La2YCd3 (P-3m1)

This crystal was derived from LaCd (Pm-3m) by replacing 33.3% of the La by Y in an ordered pattern.

We optimised the atoms and lattice with plane-wave r2SCAN in VASP, keeping the symmetry. For comparison we relaxed it with PBEsol (VASP) and the machine-learned potential PET-MAD-S 1.6.

Computing times, on virtual CPUs of a shared Intel Xeon server
Method | k-points | One run
r2SCAN (VASP) | 8×8×6 | 3.3 min on 2 CPUs
PBEsol (VASP) | 8×8×6 | 2.8 min on 1 CPU
SCAN (VASP) | 8×8×6 | 13 min on 1 CPU
PET-MAD-S 1.6 | n/a | under 1 s on 1 CPU
One run is the wall time to compute the 6-atom cell from scratch, at fixed geometry with those k-points, plus any analysis of its bands, orbitals and charges, which differs between methods.

The density of states is a broadened average over interpolated bands, and can be 20% or more from the value at the Fermi level itself.

Property | Method and value
Formation energy (eV/atom) | r2SCAN gives −0.378, PBEsol gives −0.317, PET-MAD-S 1.6 gives −0.374
Volume per atom (Å³) | r2SCAN gives 29.07, PBEsol gives 27.64, PET-MAD-S 1.6 gives 28.70
Bulk modulus (GPa) | PET-MAD-S 1.6 gives 52
Density of states within 0.4 eV of E_F (states/eV per atom) | r2SCAN gives 0.98, PBEsol gives 1.06

It has no band gap in r2SCAN, and the states at the Fermi level are mainly La d and Y d. r2SCAN in the program GPAW has no result, as it didn't converge within the allowed steps. WC in the program GPAW has no result, as it didn't converge within the allowed steps.

At 0 K, PET-MAD-S 1.6 finds no imaginary vibration in a supercell of 48 atoms. Its r2SCAN energy of mixing from LaCd and YCd in the Pm-3m structure is +17 meV/atom.

data_La2YCd3
_symmetry_space_group_name_H-M 'P-3m1'
_symmetry_Int_Tables_number 164
_cell_length_a 5.482
_cell_length_b 5.482
_cell_length_c 6.701
_cell_angle_alpha 90
_cell_angle_beta 90
_cell_angle_gamma 120
loop_
_atom_site_label
_atom_site_fract_x
_atom_site_fract_y
_atom_site_fract_z
Cd1 0.3333 0.6667 0.168
Cd2 0 0 0.5
Y1 0 0 0
La1 0.6667 0.3333 0.3195